Re7Fe (Fm-3m)

This crystal was modelled from Mn7Fe (Fm-3m) by replacing Mn by Re.

Method
VASP relaxed the cell in PBEsol, with PBE PAW potentials (Fe, Re), a 500 eV cutoff, Gaussian smearing of 0.1 eV. That geometry also served for the hybrid HSE06 (VASP). A copy was also relaxed with the machine-learned potential MACE-MPA-0 and r2SCAN (GPAW).

Computing times, on virtual CPUs of a shared Intel Xeon server
Method | k-points | One run
PBEsol (VASP) | 10×10×10 | not given
r2SCAN (GPAW) | 10×10×10 | 5 min on 8 CPUs
MS-PBEl (VASP) | 10×10×10 | not given
HSE06 (VASP) | 8×8×8 | not given
MACE-MPA-0 | n/a | under 1 s on 1 CPU
PBEsol+DMFT (w2dynamics) | 14×14×14 | not given
One run is the wall time to compute the 8-atom cell from scratch, at fixed geometry with those k-points, plus any analysis of its bands, orbitals and charges, which differs between methods. HSE06 (VASP) takes its exact exchange from every second k-point along each axis. DMFT's k-points and times are for primitive cells, which can have fewer atoms, and one run covers its bands and all the iterations of its loop.

HSE06 tends to make a metal's bands too wide and its moments too large, so a GGA is often nearer to measurement. The density of states is a broadened average over interpolated bands, and can be 20% or more from the value at the Fermi level itself. Bulk Re7Fe was computed with parallel spins. At its relaxed geometry under PBEsol, the lower of two antiparallel starts ends within 15 meV per magnetic atom, so the true order is left open.

Properties
Property | PBEsol | HSE06 | MACE-MPA-0 | r2SCAN
Formation energy (eV/atom) | 0.082 | n/a | 0.096 | n/a
Spin moment per atom (μB) | 0.09 | 0.25 | n/a | 0.19
Volume per atom (Å³) | 14.12 | n/a | 14.66 | n/a
Bulk modulus (GPa) | 372 | n/a | 304 | n/a
Density of states at E_F (states/eV per atom) | 0.89 | 0.54 | n/a | 0.77
Shear modulus (GPa) | 184 | n/a | 123 | n/a

It has no band gap in PBEsol, and the states at the Fermi level are mainly Re d and Fe d. It has none in HSE06 either. Dynamical mean-field theory (PBEsol+DMFT in w2dynamics; U = 6.6 eV and J = 0.82 eV on Fe d) describes the paramagnet at 600 K. Such results depend on U and J. The paramagnet is a Fermi liquid. It has a mass enhancement of 1.2 and no large unscreened d moment.

Stability
At 0 K, MACE-MPA-0 finds no imaginary vibration in a supercell of 64 atoms. In PBEsol it is unstable against its elements.

Structure
The crystal is cubic (Fm-3m). Its primitive cell in POSCAR format:
Re7Fe
1.0
0 3.8368 3.8368
3.8368 0 3.8368
3.8368 3.8368 0
Re Fe
7 1
Direct
0 0 0
0.5 0 0
0.5 0 0.5
0 0.5 0.5
0 0.5 0
0.5 0.5 0
0 0 0.5
0.5 0.5 0.5